Relaxed structures: W2Mo3S5Se5

Sheets with different numbers of layers were taken from layered W2Mo3S5Se5, stacked as in the bulk. Each sheet stands free in vacuum, and its atoms and in-plane lattice relaxed.

A sheet of W2Mo3S5Se5 (Cm), 1 layer, relaxed in r2SCAN+D3(BJ):
15
Lattice="3.2368 0 0 -1.6184 13.9915 0 0 0 16.5888" pbc="T T F"
Se 0 1.933 6.514
Se 0 13.045 6.508
Se 1.618 10.176 6.633
S 1.618 4.729 6.781
S 0 7.425 6.866
W 0 0.035 8.185
Mo 1.618 2.821 8.238
Mo 0 11.209 8.261
W 0 5.565 8.36
Mo 1.618 8.352 8.38
S 0 1.856 9.737
S 0 13.128 9.718
S 1.618 4.597 9.867
Se 1.618 10.318 9.974
Se 0 7.415 10.085

A sheet of W2Mo3S5Se5 (Cm), 1 layer, relaxed in rVV10:
15
Lattice="3.2814 0 0 -1.6407 14.1816 0 0 0 16.5888" pbc="T T F"
Se 0 1.961 6.479
Se 0 13.222 6.473
Se 1.641 10.313 6.602
S 1.641 4.794 6.76
S 0 7.525 6.849
W 0 0.037 8.183
Mo 1.641 2.861 8.238
Mo 0 11.361 8.261
W 0 5.64 8.364
Mo 1.641 8.464 8.384
S 0 13.307 9.737
S 0 1.882 9.757
S 1.641 4.659 9.892
Se 1.641 10.459 10.006
Se 0 7.515 10.122

A sheet of W2Mo3S5Se5 (Cm), 1 layer, relaxed in r2SCAN+rVV10:
15
Lattice="3.2361 0 0 -1.6181 13.9891 0 0 0 16.5888" pbc="T T F"
Se 0 1.932 6.515
Se 0 13.044 6.509
Se 1.618 10.176 6.632
S 1.618 4.727 6.779
S 0 7.423 6.863
W 0 0.035 8.187
Mo 1.618 2.821 8.239
Mo 0 11.207 8.262
W 0 5.564 8.359
Mo 1.618 8.35 8.379
S 0 1.855 9.74
S 0 13.125 9.72
S 1.618 4.598 9.867
Se 1.618 10.315 9.974
Se 0 7.414 10.084

A sheet of W2Mo3S5Se5 (Cm), 2 layers, relaxed in r2SCAN+D3(BJ):
30
Lattice="3.2362 0 0 -1.6181 13.9906 0 0 0 22.996" pbc="T T F"
Se 0 1.951 6.539
Se 0 13.07 6.52
Se 1.618 10.194 6.62
S 1.618 4.736 6.79
S 0 7.431 6.851
W 0 0.049 8.204
Mo 1.618 2.839 8.262
Mo 0 11.22 8.254
W 0 5.584 8.362
Mo 1.618 8.364 8.362
S 0 13.128 9.728
S 0 1.87 9.76
S 1.618 4.63 9.877
Se 1.618 10.32 9.958
Se 0 7.442 10.074
Se 1.618 2.832 12.922
Se 1.618 13.961 12.93
Se 0 11.115 13.053
S 0 5.632 13.164
S 1.618 8.35 13.253
W 1.618 0.95 14.605
Mo 0 3.735 14.637
W 1.618 6.481 14.739
Mo 1.618 12.129 14.685
Mo 0 9.27 14.774
S 0 0.056 16.142
S 1.618 2.781 16.145
S 0 5.521 16.25
Se 0 11.224 16.389
Se 1.618 8.325 16.471

A sheet of W2Mo3S5Se5 (Cm), 2 layers, relaxed in rVV10:
30
Lattice="3.2846 0 0 -1.6423 14.197 0 0 0 22.996" pbc="T T F"
Se 0 1.982 6.491
Se 0 13.262 6.469
Se 1.642 10.341 6.574
S 1.642 4.805 6.756
S 0 7.538 6.82
W 0 0.05 8.186
Mo 1.642 2.881 8.248
Mo 0 11.385 8.237
Mo 1.642 8.484 8.35
W 0 5.664 8.351
S 0 13.32 9.732
S 0 1.897 9.765
S 1.642 4.697 9.888
Se 1.642 10.471 9.974
Se 0 7.55 10.098
Se 1.642 2.876 12.902
Se 1.642 14.167 12.911
Se 0 11.28 13.04
S 0 5.716 13.156
S 1.642 8.474 13.251
W 1.642 0.966 14.62
Mo 0 3.792 14.651
Mo 1.642 12.311 14.703
W 1.642 6.576 14.755
Mo 0 9.407 14.793
S 0 0.06 16.178
S 1.642 2.824 16.178
S 0 5.603 16.287
Se 0 11.39 16.439
Se 1.642 8.447 16.522

A sheet of W2Mo3S5Se5 (Cm), 2 layers, relaxed in r2SCAN+rVV10:
30
Lattice="3.2377 0 0 -1.6189 13.9974 0 0 0 22.996" pbc="T T F"
Se 0 1.952 6.519
Se 0 13.078 6.5
Se 1.619 10.201 6.601
S 1.619 4.739 6.768
S 0 7.436 6.83
W 0 0.051 8.183
Mo 1.619 2.842 8.241
Mo 0 11.227 8.235
W 0 5.588 8.341
Mo 1.619 8.369 8.342
S 0 1.872 9.742
S 0 13.136 9.711
S 1.619 4.633 9.858
Se 1.619 10.326 9.94
Se 0 7.446 10.055
Se 1.619 2.833 12.941
Se 1.619 13.967 12.948
Se 0 11.118 13.07
S 0 5.634 13.183
S 1.619 8.352 13.271
W 1.619 0.95 14.625
Mo 0 3.735 14.658
Mo 1.619 12.134 14.704
W 1.619 6.483 14.76
Mo 0 9.273 14.794
S 0 0.055 16.163
S 1.619 2.78 16.167
S 0 5.523 16.272
Se 0 11.228 16.408
Se 1.619 8.328 16.491
